Cubic InAuPdSb from first principles

This crystal was derived from InAuPdSn (F-43m; itself made from Pd2AuIn by substitution) by replacing Sn by Sb.

Method
r2SCAN: meta-GGA DFT (VASP), gave the structure
LDA: plane-wave DFT (VASP), relaxed for itself
PET-OMat-S: machine-learned potential, relaxed for itself
RPBE: plane-wave DFT (GPAW), at the r2SCAN geometry

Computing times, on virtual CPUs of a shared server
Method | k-points | One run
r2SCAN (VASP) | 10×10×10 | not given
r2SCAN (GPAW) | 10×10×10 | 3.9 min on 4 CPUs
LDA (VASP) | 10×10×10 | not given
RPBE (GPAW) | 10×10×10 | 63 s on 2 CPUs
PET-OMat-S | n/a | under 1 s on 1 CPU
One run is the wall time to compute the 4-atom cell from scratch, at fixed geometry with those k-points, plus any analysis of its bands, orbitals and charges, which differs between methods.

A machine-learned potential finds that this structure, once disturbed, distorts and gains at least 233 meV per atom. The density of states is a broadened average over interpolated bands, and can be 20% or more from the value at the Fermi level itself. The Fermi velocity is from interpolated bands, which at times puts it 10 to 20% too low.

Structure
Cubic, F-43m (No. 216), with a = 6.889 Å
Pd 4d (1/4, 1/4, 3/4)
In 4a (0, 0, 0)
Sb 4c (1/4, 1/4, 1/4)
Au 4b (0, 0, 1/2)

Properties
Property | r2SCAN | LDA | PET-OMat-S | RPBE
Formation energy (eV/atom) | 0.104 | 0.091 | 0.013 | n/a
Volume per atom (Å³) | 20.44 | 19.29 | 20.94 | n/a
Density of states at E_F (states/eV per atom) | 0.70 | 0.76 | n/a | 0.76
Mean Fermi velocity (10⁵ m/s) | 5.5 | 5.2 | n/a | 5.2

It has no band gap in r2SCAN.

Stability
At 0 K, PET-OMat-S finds it unstable, with imaginary vibration at the zone centre (down to 31i cm⁻¹). In r2SCAN it is unstable against its elements.